Relaxed structures: Sn2Ge3SeTe4

Films of Sn2Ge3SeTe4 with (11-20) faces were cut to different thicknesses. Each has the bulk's composition, and bare surfaces. The in-plane lattice was held at the bulk's, and all atoms relaxed.

Sn2Ge3SeTe4 (R3m), relaxed in PBEsol (VASP):
{"group": "R3m", "cell": {"a": 4.225, "c": 52.789}, "sites": [["Ge", "3a", 0, 0, 0.1994], ["Ge", "3a", 0, 0, 0.3942], ["Ge", "3a", 0, 0, 0.5975], ["Se", "3a", 0, 0, 0.2969], ["Sn", "3a", 0, 0, 0.7967], ["Sn", "3a", 0, 0, 0.9918], ["Te", "3a", 0, 0, 0.0967], ["Te", "3a", 0, 0, 0.5043], ["Te", "3a", 0, 0, 0.6993], ["Te", "3a", 0, 0, 0.9023]]}

The (11-20) surface of Sn2Ge3SeTe4 (R3m), 4.3 Å film, relaxed in r2SCAN (VASP):
20
Lattice="18.6689 0.0769 0 -0.9984 7.2964 0 0 0 15.1373" pbc="T T F"
Te 4.89 4.363 6.492
Te 12.758 2.869 6.594
Sn 17.765 3.84 6.551
Te 8.498 7.215 6.588
Ge 14.616 0.813 6.656
Te 1.639 1.379 6.683
Sn 6.986 2.254 6.686
Ge 10.429 5.226 6.845
Ge 2.618 6.726 6.856
Se 15.834 5.711 7.008
Se 16.334 2.063 8.129
Ge 10.929 1.578 8.292
Ge 3.117 3.078 8.282
Te 8.997 3.566 8.549
Ge 14.116 4.461 8.482
Te 1.14 5.028 8.454
Sn 6.486 5.902 8.452
Te 12.259 6.517 8.543
Sn 18.265 0.191 8.587
Te 5.389 0.715 8.646

The (11-20) surface of Sn2Ge3SeTe4 (R3m), 4.3 Å film, relaxed in PBEsol (VASP):
20
Lattice="17.777 -0.0285 0 -0.9917 7.2473 0 0 0 15.1373" pbc="T T F"
Te 12.089 2.871 6.447
Te 4.553 4.322 6.376
Te 8.01 7.14 6.422
Te 1.471 1.339 6.485
Sn 16.969 3.648 6.641
Ge 13.996 0.748 6.797
Sn 6.697 2.155 6.793
Se 14.993 5.707 6.781
Ge 9.967 5.089 6.967
Ge 2.476 6.534 6.97
Ge 10.463 1.465 8.17
Ge 2.972 2.911 8.167
Ge 13.5 4.372 8.34
Sn 6.201 5.778 8.345
Se 15.489 2.083 8.356
Sn 17.464 0.025 8.496
Te 8.506 3.517 8.716
Te 0.975 4.962 8.652
Te 11.593 6.495 8.69
Te 5.049 0.698 8.761

The (11-20) surface of Sn2Ge3SeTe4 (R3m), 6.4 Å film, relaxed in r2SCAN (VASP):
30
Lattice="18.6689 0.0769 0 -0.9984 7.2964 0 0 0 17.2747" pbc="T T F"
Sn 6.839 2.269 6.55
Te 4.999 4.306 6.538
Te 1.802 1.408 6.564
Te 12.824 2.872 6.612
Sn 17.594 3.82 6.598
Te 8.675 7.241 6.557
Se 15.93 5.744 6.726
Ge 2.385 6.734 6.746
Ge 14.596 1.063 6.786
Ge 10.299 5.314 6.806
Te 5.263 0.613 8.637
Ge 11.08 1.446 8.637
Se 16.283 2.199 8.637
Ge 3.266 2.864 8.637
Te 8.834 3.5 8.637
Ge 14.299 4.462 8.637
Te 0.988 4.947 8.637
Sn 6.612 5.777 8.637
Te 12.2 6.574 8.637
Sn 17.384 7.261 8.637
Ge 14.596 1.063 10.488
Ge 10.299 5.314 10.468
Se 15.93 5.744 10.548
Ge 2.385 6.734 10.529
Te 1.802 1.408 10.711
Sn 6.839 2.269 10.725
Te 12.824 2.872 10.663
Sn 17.594 3.82 10.677
Te 4.999 4.306 10.737
Te 8.675 7.241 10.718

The (11-20) surface of Sn2Ge3SeTe4 (R3m), 6.4 Å film, relaxed in PBEsol (VASP):
30
Lattice="17.777 -0.0285 0 -0.9917 7.2473 0 0 0 17.2747" pbc="T T F"
Sn 6.529 2.215 6.511
Sn 16.766 3.697 6.548
Te 4.641 4.243 6.547
Te 1.634 1.365 6.571
Te 12.128 2.766 6.626
Te 8.137 7.111 6.565
Se 15.067 5.61 6.722
Ge 13.967 0.989 6.774
Ge 9.824 5.196 6.829
Ge 2.277 6.65 6.759
Te 5.058 0.618 8.637
Ge 10.557 1.355 8.637
Se 15.546 2.144 8.637
Ge 3.103 2.85 8.637
Te 8.415 3.418 8.637
Ge 13.631 4.338 8.637
Te 0.937 4.916 8.637
Sn 6.285 5.703 8.637
Te 11.64 6.489 8.637
Sn 16.548 7.144 8.637
Ge 9.824 5.196 10.446
Ge 13.967 0.989 10.501
Ge 2.277 6.65 10.515
Te 12.128 2.766 10.649
Se 15.067 5.61 10.553
Te 1.634 1.365 10.703
Sn 16.766 3.697 10.726
Te 4.641 4.243 10.728
Te 8.137 7.111 10.71
Sn 6.529 2.215 10.764

The (11-20) surface of Sn2Ge3SeTe4 (R3m), 8.5 Å film, relaxed in r2SCAN (VASP):
40
Lattice="18.6689 0.0769 0 -0.9984 7.2964 0 0 0 19.412" pbc="T T F"
Te 4.867 4.296 6.385
Te 8.563 7.269 6.444
Te 1.653 1.358 6.5
Te 12.778 2.901 6.541
Sn 6.955 2.258 6.596
Sn 17.707 3.794 6.602
Ge 14.65 0.917 6.761
Ge 10.392 5.285 6.767
Se 15.849 5.733 6.774
Ge 2.554 6.717 6.776
Ge 10.943 1.58 8.242
Ge 3.122 2.991 8.203
Sn 6.506 5.864 8.32
Sn 18.317 0.099 8.436
Se 16.342 2.108 8.37
Ge 14.157 4.495 8.376
Te 8.964 3.591 8.496
Te 1.154 5.021 8.456
Te 12.218 6.536 8.533
Te 5.372 0.682 8.579
Te 4.873 4.33 10.833
Te 12.718 2.888 10.879
Te 8.464 7.239 10.916
Ge 14.657 0.846 11.036
Te 1.653 1.373 10.956
Sn 17.817 3.747 10.976
Se 15.843 5.756 11.042
Sn 7.005 2.216 11.092
Ge 10.444 5.228 11.17
Ge 2.623 6.639 11.209
Ge 10.891 1.637 12.645
Se 16.348 2.085 12.638
Ge 3.054 3.069 12.636
Ge 14.15 4.565 12.651
Sn 18.206 0.146 12.81
Sn 6.456 5.906 12.816
Te 1.154 5.006 12.912
Te 12.279 6.549 12.871
Te 5.366 0.648 13.027
Te 9.062 3.621 12.968

The (11-20) surface of Sn2Ge3SeTe4 (R3m), 8.5 Å film, relaxed in PBEsol (VASP):
40
Lattice="17.777 -0.0285 0 -0.9917 7.2473 0 0 0 19.412" pbc="T T F"
Te 1.522 1.353 6.433
Te 4.546 4.251 6.359
Te 8.083 7.176 6.384
Te 12.118 2.838 6.509
Sn 6.654 2.182 6.719
Sn 16.876 3.631 6.737
Se 14.993 5.652 6.652
Ge 13.995 0.819 6.924
Ge 9.925 5.147 6.882
Ge 2.426 6.596 6.867
Ge 2.975 2.889 8.228
Ge 10.463 1.463 8.262
Sn 6.217 5.78 8.284
Ge 13.535 4.383 8.359
Sn 16.482 7.211 8.402
Se 15.498 2.083 8.609
Te 1.028 5.005 8.645
Te 5.045 0.663 8.712
Te 8.499 3.539 8.669
Te 11.56 6.446 8.709
Te 12.056 2.822 10.703
Te 4.549 4.287 10.7
Te 8.003 7.162 10.743
Te 1.524 1.382 10.767
Se 15.002 5.707 10.803
Sn 16.978 3.587 11.01
Ge 14.031 0.759 11.053
Sn 6.713 2.157 11.128
Ge 9.967 5.087 11.15
Ge 2.479 6.512 11.184
Ge 10.421 1.523 12.53
Ge 2.922 2.972 12.545
Ge 13.499 4.443 12.488
Sn 17.372 0.007 12.675
Sn 6.158 5.806 12.693
Se 15.489 2.028 12.76
Te 11.623 6.461 12.903
Te 8.579 3.553 13.028
Te 1.026 4.977 12.979
Te 5.042 0.628 13.053
